Crystal record: Hf3IrSi4 (Pm)

Hf3IrSi4 was derived from Ti3IrSi4 (Pm; itself made from TiSi by substitution) by replacing Ti by Hf.

We optimised the atoms and lattice with plane-wave PBEsol in Quantum ESPRESSO, keeping the symmetry. For comparison we relaxed it with the machine-learned potential PET-OMat-S.

Computing times, on virtual CPUs of a shared server
Method | k-points | One run
PBEsol (Quantum ESPRESSO) | 8×10×6 | 4.2 min on 8 CPUs
r2SCAN+rVV10 (VASP) | 8×10×6 | not given
PET-OMat-S | n/a | under 1 s on 1 CPU
One run is the wall time to compute the 8-atom cell from scratch, at fixed geometry with those k-points, plus any analysis of its bands, orbitals and charges, which differs between methods.

The density of states is a broadened average over interpolated bands, and can be 20% or more from the value at the Fermi level itself.

The crystal is monoclinic, Pm (No. 6), with a = 5.131 Å, b = 3.825 Å, c = 6.476 Å, β = 92.4°. Its sites are Si 1b (0.836, 1/2, 0.517), 1a (0.144, 0, 0.445), 1a (0.373, 0, 0.962), 1b (0.644, 1/2, 0.071); Hf 1b (0.363, 1/2, 0.676), 1a (0.880, 0, 0.818), 1b (0.143, 1/2, 0.175); Ir 1a (0.617, 0, 0.336).

At 0 K, PET-OMat-S finds no imaginary vibration in a supercell of 64 atoms.

Property | PBEsol | PET-OMat-S
Formation energy (eV/atom) | −0.679 | −0.620
Volume per atom (Å³) | 15.87 | 16.32
Bulk modulus (GPa) | n/a | 158
Density of states at E_F (states/eV per atom) | 0.38 | n/a

It has no band gap in PBEsol.